Relaxed structures: CO2

In CO2, every O atom was replaced by S or Se. Each began in the structure of CO2, and the atoms and the lattice relaxed within its symmetry.

CO2 (Pnma), relaxed in rev-vdW-DF2 (VASP) (doubtful: two programs disagree under rev-vdW-DF2):
{"group": "Pnma", "cell": {"a": 9.057, "b": 5.139, "c": 3.698}, "sites": [["C", "4c", 0.1319, 0.25, 0.9694], ["O", "4c", 0.025, 0.25, 0.7894], ["O", "4c", 0.2388, 0.25, 0.1493]]}

CO2 (Pnma), relaxed in r2SCAN+D3(BJ) (VASP) (doubtful: two programs disagree under rev-vdW-DF2):
{"group": "Pnma", "cell": {"a": 8.917, "b": 5.024, "c": 3.644}, "sites": [["C", "4c", 0.1316, 0.25, 0.9695], ["O", "4c", 0.0241, 0.25, 0.7867], ["O", "4c", 0.2392, 0.25, 0.1521]]}

CS2 (Pnma), relaxed in HSE06+D3 (VASP):
{"group": "Pnma", "cell": {"a": 8.958, "b": 6.862, "c": 5.807}, "sites": [["C", "4c", 0.1326, 0.25, 0.9959], ["S", "4c", 0.0278, 0.25, 0.7853], ["S", "4c", 0.2377, 0.25, 0.2062]]}

CS2 (Pnma), relaxed in rev-vdW-DF2 (VASP):
{"group": "Pnma", "cell": {"a": 8.399, "b": 6.451, "c": 5.612}, "sites": [["C", "4c", 0.1322, 0.25, 0.9993], ["S", "4c", 0.0205, 0.25, 0.7779], ["S", "4c", 0.2445, 0.25, 0.22]]}

CS2 (Pnma), relaxed in r2SCAN+D3(BJ) (VASP):
{"group": "Pnma", "cell": {"a": 8.375, "b": 6.508, "c": 5.669}, "sites": [["C", "4c", 0.1317, 0.25, 0.9999], ["S", "4c", 0.0205, 0.25, 0.7819], ["S", "4c", 0.2434, 0.25, 0.2175]]}

CSe2 (Pnma), relaxed in HSE06+D3 (VASP):
{"group": "Pnma", "cell": {"a": 9.273, "b": 7.147, "c": 6.055}, "sites": [["C", "4c", 0.1329, 0.25, 0.9979], ["Se", "4c", 0.0206, 0.25, 0.7784], ["Se", "4c", 0.2454, 0.25, 0.217]]}

CSe2 (Pnma), relaxed in rev-vdW-DF2 (VASP):
{"group": "Pnma", "cell": {"a": 8.702, "b": 6.721, "c": 5.858}, "sites": [["C", "4c", 0.1322, 0.25, 0.0003], ["Se", "4c", 0.0126, 0.25, 0.7685], ["Se", "4c", 0.2472, 0.75, 0.7309]]}

CSe2 (Pnma), relaxed in r2SCAN+D3(BJ) (VASP):
{"group": "Pnma", "cell": {"a": 8.696, "b": 6.79, "c": 5.928}, "sites": [["C", "4c", 0.1319, 0.25, 0.0004], ["Se", "4c", 0.0138, 0.25, 0.773], ["Se", "4c", 0.2492, 0.75, 0.7271]]}
